Relaxed structures: Ge3C2

In Ge3C2, a fraction x of the Ge atoms was replaced by Si. Every composition used one cell of 10 atoms with 6 of these sites, and the atoms and the lattice relaxed.

Ge3C2 (Imm2), relaxed in LDA (SIESTA):
{"group": "Imm2", "cell": {"a": 3.33, "b": 17.029, "c": 4.77}, "sites": [["C", "4d", 0, 0.1089, 0.7506], ["C", "4d", 0, 0.2932, 0.7549], ["Ge", "2a", 0, 0, 0.9202], ["Ge", "2b", 0, 0.5, 0.7551], ["Ge", "4d", 0, 0.2005, 0.0145], ["Ge", "4d", 0, 0.3832, 0.0174]]}

SiGe5C4 (Cm), relaxed in r2SCAN (VASP):
{"group": "Cm", "cell": {"a": 17.718, "b": 3.283, "c": 4.725, "beta": 105.32}, "sites": [["C", "2a", 0.1099, 0, 0.8658], ["C", "2a", 0.2106, 0.5, 0.4714], ["C", "2a", 0.2937, 0, 0.03], ["C", "2a", 0.3862, 0.5, 0.6449], ["Ge", "2a", 0.0002, 0.5, 0.2646], ["Ge", "2a", 0.1185, 0.5, 0.6367], ["Ge", "2a", 0.2028, 0, 0.2163], ["Ge", "2a", 0.3812, 0, 0.3972], ["Ge", "2a", 0.4984, 0.5, 0.9148], ["Si", "2a", 0.2986, 0.5, 0.8084]]}

SiGe5C4 (Cm), relaxed in PBEsol (VASP):
{"group": "Cm", "cell": {"a": 17.711, "b": 3.269, "c": 4.716, "beta": 105.29}, "sites": [["C", "2a", 0.11, 0, 0.8663], ["C", "2a", 0.2107, 0.5, 0.471], ["C", "2a", 0.2933, 0, 0.0304], ["C", "2a", 0.3863, 0.5, 0.6453], ["Ge", "2a", 0.0002, 0.5, 0.266], ["Ge", "2a", 0.1191, 0.5, 0.6376], ["Ge", "2a", 0.2027, 0, 0.2166], ["Ge", "2a", 0.3806, 0, 0.3972], ["Ge", "2a", 0.4984, 0.5, 0.9103], ["Si", "2a", 0.2986, 0.5, 0.8093]]}

SiGe5C4 (Cm), relaxed in LDA (SIESTA):
{"group": "Cm", "cell": {"a": 17.682, "b": 3.264, "c": 4.706, "beta": 105.27}, "sites": [["C", "2a", 0.1099, 0, 0.8663], ["C", "2a", 0.2109, 0.5, 0.4714], ["C", "2a", 0.2934, 0, 0.0297], ["C", "2a", 0.3862, 0.5, 0.6455], ["Ge", "2a", 0.0002, 0.5, 0.2657], ["Ge", "2a", 0.1191, 0.5, 0.6373], ["Ge", "2a", 0.2027, 0, 0.2166], ["Ge", "2a", 0.3807, 0, 0.397], ["Ge", "2a", 0.4983, 0.5, 0.9112], ["Si", "2a", 0.2986, 0.5, 0.8093]]}

Si2GeC2 (Cm), relaxed in PBEsol (VASP):
{"group": "Cm", "cell": {"a": 17.18, "b": 3.182, "c": 4.65, "beta": 105.55}, "sites": [["C", "2a", 0.1069, 0, 0.8511], ["C", "2a", 0.2074, 0.5, 0.4821], ["C", "2a", 0.297, 0, 0.0483], ["C", "2a", 0.3892, 0.5, 0.6372], ["Ge", "2a", 0.0003, 0.5, 0.2556], ["Ge", "2a", 0.2008, 0, 0.2196], ["Si", "2a", 0.1173, 0.5, 0.6393], ["Si", "2a", 0.3006, 0.5, 0.8165], ["Si", "2a", 0.3824, 0, 0.4026], ["Si", "2a", 0.4982, 0.5, 0.8978]]}

Si2GeC2 (Cm), relaxed in LDA (SIESTA):
{"group": "Cm", "cell": {"a": 17.11, "b": 3.178, "c": 4.637, "beta": 105.56}, "sites": [["C", "2a", 0.1064, 0, 0.8498], ["C", "2a", 0.2073, 0.5, 0.4827], ["C", "2a", 0.2973, 0, 0.0482], ["C", "2a", 0.3895, 0.5, 0.6372], ["Ge", "2a", 0.0003, 0.5, 0.2548], ["Ge", "2a", 0.2006, 0, 0.2193], ["Si", "2a", 0.117, 0.5, 0.6389], ["Si", "2a", 0.3008, 0.5, 0.8165], ["Si", "2a", 0.3827, 0, 0.4028], ["Si", "2a", 0.4981, 0.5, 0.8999]]}

Si5GeC4 (Imm2), relaxed in PBEsol (VASP):
{"group": "Imm2", "cell": {"a": 3.089, "b": 16.68, "c": 4.588}, "sites": [["C", "4d", 0, 0.1125, 0.2439], ["C", "4d", 0, 0.2927, 0.2418], ["Ge", "2b", 0, 0.5, 0.2308], ["Si", "2a", 0, 0, 0.1213], ["Si", "4d", 0, 0.2019, 0.9844], ["Si", "4d", 0, 0.3794, 0.9788]]}

Si5GeC4 (Imm2), relaxed in LDA (SIESTA):
{"group": "Imm2", "cell": {"a": 3.112, "b": 16.478, "c": 4.577}, "sites": [["C", "4d", 0, 0.1112, 0.2461], ["C", "4d", 0, 0.2929, 0.2431], ["Ge", "2b", 0, 0.5, 0.2357], ["Si", "2a", 0, 0, 0.1084], ["Si", "4d", 0, 0.2015, 0.9847], ["Si", "4d", 0, 0.3802, 0.979]]}

Si3C2 (Imm2), relaxed in r2SCAN (VASP):
{"group": "Imm2", "cell": {"a": 3.148, "b": 16.389, "c": 4.576}, "sites": [["C", "4d", 0, 0.2064, 0.2444], ["C", "4d", 0, 0.3898, 0.2481], ["Si", "2a", 0, 0, 0.2416], ["Si", "2b", 0, 0.5, 0.0893], ["Si", "4d", 0, 0.1175, 0.9808], ["Si", "4d", 0, 0.2987, 0.9863]]}

Si3C2 (Imm2), relaxed in PBEsol (VASP):
{"group": "Imm2", "cell": {"a": 3.13, "b": 16.447, "c": 4.57}, "sites": [["C", "4d", 0, 0.2068, 0.244], ["C", "4d", 0, 0.3894, 0.2467], ["Si", "2a", 0, 0, 0.2392], ["Si", "2b", 0, 0.5, 0.0972], ["Si", "4d", 0, 0.1182, 0.9806], ["Si", "4d", 0, 0.2986, 0.9855]]}

Si3C2 (Imm2), relaxed in LDA (SIESTA):
{"group": "Imm2", "cell": {"a": 3.125, "b": 16.367, "c": 4.555}, "sites": [["C", "4d", 0, 0.2067, 0.7558], ["C", "4d", 0, 0.3897, 0.7529], ["Si", "2a", 0, 0, 0.76], ["Si", "2b", 0, 0.5, 0.9058], ["Si", "4d", 0, 0.1179, 0.0191], ["Si", "4d", 0, 0.2987, 0.0143]]}
